Crystal record: CuAgZnIn (F-43m)

CuAgZnIn was modelled from PdAgZnIn (F-43m) by replacing Pd by Cu.

The geometry is from r2SCAN (our DFT code, 500 eV cutoff) under symmetry constraints. Values from the hybrid HSE06 (our DFT code), PBEsol (our DFT code) and the machine-learned potential PET-OMAD-S follow a separate relaxation.

Computing times, on virtual CPUs of a shared AMD EPYC server
Method | k-points | One run
r2SCAN (our DFT code) | 10×10×10 | 30 s on 1 CPU
r2SCAN (VASP) | 10×10×10 | not given
PBEsol (our DFT code) | 10×10×10 | 19 s on 1 CPU
rMGGAC (VASP) | 10×10×10 | not given
r2SCAN+SOC (our DFT code) | 10×10×10 | 50 s on 1 CPU
HSE06 (our DFT code) | 8×8×8 | 37 s on 4 CPUs
HSE12 (our DFT code) | 8×8×8 | 36 s on 4 CPUs
PET-OMAD-S | n/a | under 1 s on 1 CPU
One run is the wall time to compute the 4-atom cell from scratch, at fixed geometry with those k-points, plus any analysis of its bands, orbitals and charges, which differs between methods.

A machine-learned potential finds that this structure, once disturbed, distorts and gains at least 44 meV per atom. The Fermi velocity is from interpolated bands, which at times puts it 10 to 20% too low. HSE06 tends to make a metal's bands too wide and its moments too large, so a GGA is often nearer to measurement. The density of states is a broadened average over interpolated bands, and can be 20% or more from the value at the Fermi level itself.

Cubic, F-43m (No. 216), with a = 6.370 Å
Zn 4c (1/4, 1/4, 1/4)
Cu 4a (0, 0, 0)
Ag 4b (0, 0, 1/2)
In 4d (1/4, 1/4, 3/4)

Formation energy (eV/atom): r2SCAN gives 0.062, HSE06 gives 0.007, PBEsol gives 0.049, PET-OMAD-S gives 0.041
Volume per atom (Å³): r2SCAN gives 16.16, HSE06 gives 16.59, PBEsol gives 15.86, PET-OMAD-S gives 15.87
Bulk modulus (GPa): HSE06 gives 87
Density of states at E_F (states/eV per atom): r2SCAN gives 0.18, HSE06 gives 0.16, PBEsol gives 0.18
Highest phonon at Γ (cm⁻¹): HSE06 gives 148, PBEsol gives 157, PET-OMAD-S gives 156
Mean Fermi velocity (10⁵ m/s): r2SCAN gives 15.7, HSE06 gives 17.3, PBEsol gives 15.0

It has no band gap in r2SCAN. It has none in HSE06 or HSE12 either.

At 0 K, PBEsol finds almost no stiffness against one strain, though HSE06 finds no imaginary vibration at the zone centre. In r2SCAN it is unstable against its elements.